Relaxed structures: K2AuCoO4

In K2AuCoO4, one Co atom in 4 was replaced by Mn or Ni. All runs used one cell of 32 atoms, in which the atoms and the lattice relaxed.

K2AuCoO4 (Pm), spin-polarized, relaxed in HSE06:
{"group": "Pm", "cell": {"a": 4.435, "b": 5.718, "c": 6.328, "beta": 110.48}, "sites": [["Au", "1b", 0.2993, 0.5, 0.5987], ["Co", "1a", 0.2953, 0, 0.5905], ["K", "1a", 0.9997, 0, 0.9995], ["K", "1b", 0.5925, 0.5, 0.1848], ["O", "2c", 0.1911, 0.2354, 0.3829], ["O", "2c", 0.4032, 0.227, 0.8058]]}

K2AuCoO4 (started in Pm), spin-polarized, relaxed in r2SCAN:
{"group": "Amm2", "cell": {"a": 5.744, "b": 4.312, "c": 11.815}, "sites": [["Au", "2b", 0.5, 0, 0.7002], ["Co", "2a", 0, 0, 0.7051], ["K", "2a", 0, 0, 0.0002], ["K", "2b", 0.5, 0, 0.4077], ["O", "4c", 0.2255, 0, 0.5963], ["O", "4c", 0.235, 0, 0.8093]]}

K2AuCoO4 (Pm), spin-polarized, relaxed in r2SCANh:
{"group": "Pm", "cell": {"a": 4.28, "b": 5.722, "c": 6.297, "beta": 109.85}, "sites": [["Au", "1b", 0.2996, 0.5, 0.5993], ["Co", "1a", 0.2949, 0, 0.5899], ["K", "1a", 0.0012, 0, 0.0024], ["K", "1b", 0.5913, 0.5, 0.1826], ["O", "2c", 0.191, 0.2353, 0.3823], ["O", "2c", 0.4032, 0.226, 0.8061]]}

Mn substituting for Co in K2AuCoO4 (Pm), 1 in 4, spin-polarized, relaxed in HSE06:
32
Lattice="-5.7279 2.1984 -5.9635 5.7279 2.1984 -5.9635 0 -8.7962 -0.0007" pbc="T T T"
K 0 -0.004 -11.914
O -1.393 -4.4 -9.691
O 1.393 -4.4 -9.691
O -1.347 -0.002 -9.627
O 1.347 -0.002 -9.627
Au -2.874 -4.396 -8.363
Mn 0 -4.394 -8.435
Au 2.874 -4.396 -8.363
Co 0 -0.004 -8.398
Au -2.864 -0.003 -8.35
Au 2.864 -0.003 -8.35
O -4.429 -4.393 -7.129
O -1.329 -4.395 -7.109
O 1.329 -4.395 -7.109
O 4.429 -4.393 -7.129
O -4.428 -0.007 -7.125
O -1.299 -0.003 -7.123
O 1.299 -0.003 -7.123
O 4.428 -0.007 -7.125
K 0 -6.598 -5.935
K 0 -2.198 -5.925
K -2.863 -4.404 -4.878
K 2.863 -4.404 -4.878
K -2.863 0.006 -4.869
K 2.863 0.006 -4.869
O -1.34 -6.597 -3.676
O 1.34 -6.597 -3.676
O -1.35 -2.201 -3.665
O 1.35 -2.201 -3.665
Co 0 -6.592 -2.442
Co 0 -2.205 -2.437
K 0 0.003 -0.017

Mn substituting for Co in K2AuCoO4 (Pm), 1 in 4, spin-polarized, relaxed in PBEsol:
32
Lattice="-5.7384 2.1754 -5.8606 5.7384 2.1754 -5.8606 0 -8.7012 0.0003" pbc="T T T"
O -1.391 -4.352 -9.549
O 1.391 -4.352 -9.549
O -1.345 0.002 -9.474
O 1.345 0.002 -9.474
Mn 0 -4.346 -8.301
Co 0 -0.003 -8.252
Au -2.876 -4.346 -8.213
Au 2.876 -4.346 -8.213
Au -2.869 -0.005 -8.197
Au 2.869 -0.005 -8.197
O -4.442 -4.34 -6.986
O -1.317 -4.344 -6.964
O 1.317 -4.344 -6.964
O 4.442 -4.34 -6.986
O -4.443 -0.011 -6.978
O -1.294 -0.005 -6.976
O 1.294 -0.005 -6.976
O 4.443 -0.011 -6.978
K 0 -6.524 -5.858
K 0 -2.176 -5.847
K -2.866 -4.357 -4.778
K 2.866 -4.357 -4.778
K -2.869 0.006 -4.764
K 2.869 0.006 -4.764
O -1.341 -6.524 -3.627
O 1.341 -6.524 -3.627
O -1.349 -2.179 -3.615
O 1.349 -2.179 -3.615
Co 0 -6.517 -2.402
Co 0 -2.185 -2.395
K 0 0.004 -0.056
K 0 -4.355 -0.02

Mn substituting for Co in K2AuCoO4 (Pm), 1 in 4, spin-polarized, relaxed in r2SCAN:
32
Lattice="-5.7545 2.1273 -5.9548 5.7545 2.1273 -5.9548 0 -8.5075 0.0008" pbc="T T T"
K 0 -0.001 -11.886
O -1.397 -4.256 -9.686
O 1.397 -4.256 -9.686
O -1.349 0.005 -9.619
O 1.349 0.005 -9.619
Mn 0 -4.251 -8.43
Co 0 -0.001 -8.388
Au -2.887 -4.25 -8.346
Au 2.887 -4.25 -8.346
Au -2.877 -0.003 -8.332
Au 2.877 -0.003 -8.332
O -4.457 -4.242 -7.111
O -1.325 -4.249 -7.09
O 1.325 -4.249 -7.09
O 4.457 -4.242 -7.111
O -4.456 -0.012 -7.107
O -1.297 -0.004 -7.105
O 1.297 -0.004 -7.105
O 4.456 -0.012 -7.107
K 0 -6.378 -5.917
K 0 -2.128 -5.907
K -2.875 -4.256 -4.876
K 2.875 -4.256 -4.876
K -2.872 0.002 -4.869
K 2.872 0.002 -4.869
O -1.344 -6.379 -3.676
O 1.344 -6.379 -3.676
O -1.353 -2.127 -3.665
O 1.353 -2.127 -3.665
Co 0 -6.371 -2.441
Co 0 -2.137 -2.436
K 0 0.002 -0.01

Mn substituting for Co in K2AuCoO4 (Pm), 1 in 4, spin-polarized, relaxed in r2SCANh:
32
Lattice="-5.7336 2.1149 -5.9638 5.7336 2.1149 -5.9638 0 -8.4623 -0.0009" pbc="T T T"
K 0 -4.231 -11.924
K 0 -0.002 -11.893
O -1.394 -4.236 -9.695
O 1.394 -4.236 -9.695
O -1.347 0.001 -9.63
O 1.347 0.001 -9.63
Au -2.877 -4.23 -8.36
Mn 0 -4.232 -8.44
Au 2.877 -4.23 -8.36
Co 0 -0.002 -8.402
Au -2.867 -0.004 -8.348
Au 2.867 -0.004 -8.348
O -4.438 -4.219 -7.128
O -1.325 -4.23 -7.108
O 1.325 -4.23 -7.108
O 4.438 -4.219 -7.128
O -4.437 -0.013 -7.126
O -1.295 -0.004 -7.123
O 1.295 -0.004 -7.123
O 4.437 -0.013 -7.126
K 0 -6.346 -5.916
K 0 -2.117 -5.907
K -2.866 -4.233 -4.892
K 2.866 -4.233 -4.892
K -2.861 0.002 -4.887
K 2.861 0.002 -4.887
O -1.341 -6.348 -3.678
O 1.341 -6.348 -3.678
O -1.351 -2.115 -3.668
O 1.351 -2.115 -3.668
Co 0 -6.338 -2.445
Co 0 -2.124 -2.441

Ni substituting for Co in K2AuCoO4 (Pm), 1 in 4, spin-polarized, relaxed in HSE06:
32
Lattice="-5.7048 2.2212 -5.924 5.7048 2.2212 -5.924 0 -8.887 -0.0009" pbc="T T T"
O -1.331 -4.443 -9.583
O 1.331 -4.443 -9.583
O -1.343 -0.004 -9.584
O 1.343 -0.004 -9.584
Co 0 -0.002 -8.351
Au -2.841 -4.444 -8.3
Ni 0 -4.443 -8.345
Au 2.841 -4.444 -8.3
Au -2.852 -0.002 -8.302
Au 2.852 -0.002 -8.302
O -4.405 -4.444 -7.075
O -1.284 -4.444 -7.066
O 1.284 -4.444 -7.066
O 4.405 -4.444 -7.075
O -4.41 0 -7.072
O -1.295 0 -7.072
O 1.295 0 -7.072
O 4.41 0 -7.072
K 0 -2.224 -5.938
K 0 2.224 -5.933
K -2.853 -4.441 -4.825
K 2.853 -4.441 -4.825
K -2.853 -0.003 -4.825
K 2.853 -0.003 -4.825
O -1.35 -6.664 -3.656
O 1.35 -6.664 -3.656
O -1.343 -2.225 -3.66
O 1.343 -2.225 -3.66
Co 0 -6.665 -2.428
Co 0 -2.222 -2.427
K 0 -4.444 -0.01
K 0 0 -0.009

Ni substituting for Co in K2AuCoO4 (Pm), 1 in 4, spin-polarized, relaxed in PBEsol:
32
Lattice="-5.7199 2.2171 -5.7983 5.7199 2.2171 -5.7983 0 -8.8708 -0.0009" pbc="T T T"
O -1.351 -4.445 -9.403
O 1.351 -4.445 -9.403
O -1.34 0.008 -9.4
O 1.34 0.008 -9.4
Ni 0 -4.444 -8.17
Co 0 0.007 -8.178
Au -2.853 -4.44 -8.112
Au 2.853 -4.44 -8.112
Au -2.86 0.003 -8.123
Au 2.86 0.003 -8.123
O -4.432 -4.437 -6.893
O -1.296 -4.44 -6.881
O 1.296 -4.44 -6.881
O 4.432 -4.437 -6.893
O -4.432 -0.001 -6.902
O -1.288 0.002 -6.903
O 1.288 0.002 -6.903
O 4.432 -0.001 -6.902
K 0 -6.626 -5.857
K 0 -2.246 -5.875
K -2.863 -4.456 -4.702
K 2.863 -4.456 -4.702
K -2.859 0.02 -4.694
K 2.859 0.02 -4.694
O -1.343 -6.659 -3.595
O 1.343 -6.659 -3.595
O -1.338 -2.211 -3.601
O 1.338 -2.211 -3.601
Co 0 -6.66 -2.374
Co 0 -2.211 -2.38
K 0 -4.444 -0.06
K 0 0.008 -0.026

Ni substituting for Co in K2AuCoO4 (Pm), 1 in 4, spin-polarized, relaxed in r2SCAN:
32
Lattice="-5.7312 2.1624 -5.9031 5.7312 2.1624 -5.9031 0 -8.6484 0.0004" pbc="T T T"
O -1.338 -4.332 -9.551
O 1.338 -4.332 -9.551
O -1.347 0.009 -9.564
O 1.347 0.009 -9.564
Au -2.854 -4.331 -8.259
Ni 0 -4.333 -8.312
Au 2.854 -4.331 -8.259
Au -2.866 0.008 -8.273
Co 0 0.01 -8.331
Au 2.866 0.008 -8.273
O -4.435 -4.329 -7.035
O -1.285 -4.331 -7.023
O 1.285 -4.331 -7.023
O 4.435 -4.329 -7.035
O -4.439 0.006 -7.044
O -1.292 0.008 -7.044
O 1.292 0.008 -7.044
O 4.439 0.006 -7.044
K 0 -2.161 -5.923
K 0 2.161 -5.905
K -2.865 -4.325 -4.804
K 2.865 -4.325 -4.804
K -2.867 0.001 -4.816
K 2.867 0.001 -4.816
O -1.346 -2.156 -3.661
O 1.346 -2.156 -3.661
O -1.354 -6.492 -3.645
O 1.354 -6.492 -3.645
Co 0 -6.493 -2.416
Co 0 -2.156 -2.428
K 0 -4.322 -0.015
K 0 -0.002 -0.002

Ni substituting for Co in K2AuCoO4 (Pm), 1 in 4, spin-polarized, relaxed in r2SCANh:
32
Lattice="-5.71 2.1492 -5.9208 5.71 2.1492 -5.9208 0 -8.583 0.005" pbc="T T T"
K 0 -4.286 -11.819
K 0 0.008 -11.832
O -1.332 -4.288 -9.571
O 1.332 -4.288 -9.571
O -1.343 0.015 -9.584
O 1.343 0.015 -9.584
Co 0 0.013 -8.352
Au -2.843 -4.292 -8.284
Ni 0 -4.292 -8.334
Au 2.843 -4.292 -8.284
Au -2.855 0.011 -8.298
Au 2.855 0.011 -8.298
O -4.415 -4.295 -7.062
O -1.281 -4.296 -7.052
O 1.281 -4.296 -7.052
O 4.415 -4.295 -7.062
O -4.419 0.007 -7.071
O -1.291 0.009 -7.071
O 1.291 0.009 -7.071
O 4.419 0.007 -7.071
K 0 -6.439 -5.895
K 0 -2.143 -5.917
K -2.853 -4.292 -4.831
K 2.853 -4.292 -4.831
K -2.856 0.003 -4.842
K 2.856 0.003 -4.842
O -1.343 -2.137 -3.663
O 1.343 -2.137 -3.663
O -1.35 -6.437 -3.647
O 1.35 -6.437 -3.647
Co 0 -6.442 -2.42
Co 0 -2.139 -2.432
